Orthorhombic KPdFeF5 from first principles

The starting structure is that of CsPdNiF5 (Imma), with Ni replaced by Fe, and Cs replaced by K.

Method
VASP relaxed the atoms and the lattice in PBE+U, with PBE PAW potentials (F, K_sv, Fe_pv, Pd), a 520 eV cutoff, Gaussian smearing of 0.05 eV, U = 5.3 eV on Fe d and 5×5×5 k-points along the computed cell's own vectors. r2SCAN was run once at that geometry, with no U, from the same starting spins. The spins are collinear and spin–orbit coupling is left out, so no moment has an orbital part. An atom's moment is the part within a sphere round it, so the atoms' moments needn't add up to the cell's. In a test, such moments on V to Ni lay typically 0.2 to 0.4 μB from measured ordered moments. In a test, a search of spin orders like the one below ended with antiparallel spins for three in four known antiferromagnets, and with parallel ones for seven in eight ferromagnets.

Computing times, on virtual CPUs of a shared Intel Xeon server
Method | k-points | Work | Runs | Total CPU time
PBE+U (VASP) | 5×5×5 | 1 cell of 16 atoms, relaxed | 5 | 6.4 h
r2SCAN (VASP) | 5×5×5 | 1 cell of 16 atoms, fixed geometry | 1 | 2.1 h
A total includes any relaxation, mostly from another method's geometry, and further runs for band edges, spin states, other properties or references, whose cells and meshes can differ.

The PBE+U formation energy is against the pure elements, each relaxed by the same method but with no U on Fe. It includes the fitted corrections of Wang et al. (2021) that the Materials Project uses: −0.462 eV for each F and −2.256 eV for each Fe. In a test on known compounds, such values lay typically 0.05 eV per atom from measured enthalpies, and over 0.18 in one case of ten. It doesn't show whether the crystal is stable against other compounds.

Structure
The crystal is orthorhombic (Imma). Its 16-atom cell in JSON:
{"lattice_angstrom": [[-3.1792, 3.7208, 5.4199], [3.1792, -3.7208, 5.4199], [3.1792, 3.7208, -5.4199]], "species": ["F", "F", "F", "F", "F", "F", "F", "F", "F", "F", "K", "K", "Fe", "Fe", "Pd", "Pd"], "fractional": [[0.9436, 0.6257, 0.8059], [0.0564, 0.8622, 0.6821], [0.6801, 0.3743, 0.8179], [0.3199, 0.1378, 0.6941], [0.0564, 0.3743, 0.1941], [0.9436, 0.1378, 0.3179], [0.3233, 0.0733, 0.25], [0.6767, 0.9267, 0.75], [0.6801, 0.8622, 0.3059], [0.3199, 0.6257, 0.1821], [0.3344, 0.5844, 0.75], [0.6656, 0.4156, 0.25], [0.5, 0.0, 0.5], [0.0, 0.0, 0.0], [0.0, 0.0, 0.5], [0.0, 0.5, 0.0]]}

Spin moments in μB, in the same order of atoms:
PBE+U: −0.02 −0.02 0.02 0.02 −0.02 −0.02 0.00 0.00 0.02 0.02 0.00 0.00 3.79 −3.79 0.00 0.00
r2SCAN: −0.04 −0.04 0.04 0.04 −0.04 −0.04 0.00 0.00 0.04 0.04 0.00 0.00 3.80 −3.80 0.00 0.00

Results
Net spin moment of the 16-atom cell: PBE+U gives 0.00 μB, r2SCAN gives 0.00 μB
Formation energy: PBE+U gives −2.352 eV/atom
Volume: PBE+U gives 16.03 Å³ per atom

In PBE+U the state given has antiparallel spins that cancel, and a gap at the computed k-points. Its spins started with sizes of 5 μB on Fe. The crystal was first relaxed from a start with parallel spins, and one other pattern of signs was then tried at that geometry. That lay 5 meV per atom of Fe below the first state, so it was relaxed in its turn and is the one given. The first had parallel spins, with a net moment of 8.00 μB for this cell. So small a difference leaves the true order open. The relaxation kept the symmetry of the atoms and their starting spins. Any distortions of under 0.02 Å were then averaged out.